Computed properties of Sc2Ge2Se3S2 (P-3m1)

This crystal was modelled from Sc2Ge2Te5 (P-3m1; itself made from Ge2Sb2Te5 by substitution) by replacing Te by Se, then replacing 40% of the Se by S in an ordered pattern.

Method
Structure relaxed by rVV10 in our DFT code. Also run on that structure: the hybrid HSE06 (VASP) and SCAN (VASP). Relaxed separately: LDA (GPAW).

Computing times, on virtual CPUs of a shared Intel Xeon (Granite Rapids) server
Method | k-points | One run
rVV10 (our DFT code) | 7×7×2 | 55 s on 1 CPU
LDA (GPAW) | 7×7×2 | not given
SCAN (VASP) | 7×7×2 | not given
HSE06 (VASP) | 4×4×1 | not given
One run is the wall time to compute the 9-atom cell from scratch, at fixed geometry with those k-points, plus any analysis of its bands, orbitals and charges, which differs between methods.

The formation energy's elemental references include the S8 molecule. The geometry comes from the rVV10 functional, which tends to make lattice constants too large, by up to about 3%.

Properties
Property | Method and value
Band gap (eV) | rVV10 gives 0.87, HSE06 gives 1.29, SCAN gives 1.04, LDA gives 0.64
Formation energy (eV/atom) | rVV10 gives −1.099, LDA gives −1.111
Volume per atom (Å³) | rVV10 gives 23.05, LDA gives 20.76
Bulk modulus (GPa) | rVV10 gives 44
Harmonic-mean electron mass (m_e) | rVV10 gives 0.300, SCAN gives 0.342
Harmonic-mean hole mass (m_e) | rVV10 gives 0.67, SCAN gives 0.46, LDA gives 0.77
Shear modulus (GPa) | rVV10 gives 24

In rVV10 the gap is direct; the valence edge is mainly Se p and S p.

Stability
At 0 K, rVV10 finds it unstable, with imaginary vibration at the zone centre (down to 50i cm⁻¹).

Structure
Trigonal, P-3m1 (No. 164), with a = 3.894 Å, c = 15.797 Å
Sc 2c (0, 0, 0.3161)
Ge 2d (2/3, 1/3, 0.1083)
Se 1a (0, 0, 0), 2d (2/3, 1/3, 0.4024)
S 2d (1/3, 2/3, 0.2111)

Sc has 3 S at 2.79 and 3 Se at 2.63 Å; Ge has 3 S at 2.77 and 3 Se at 2.83 Å.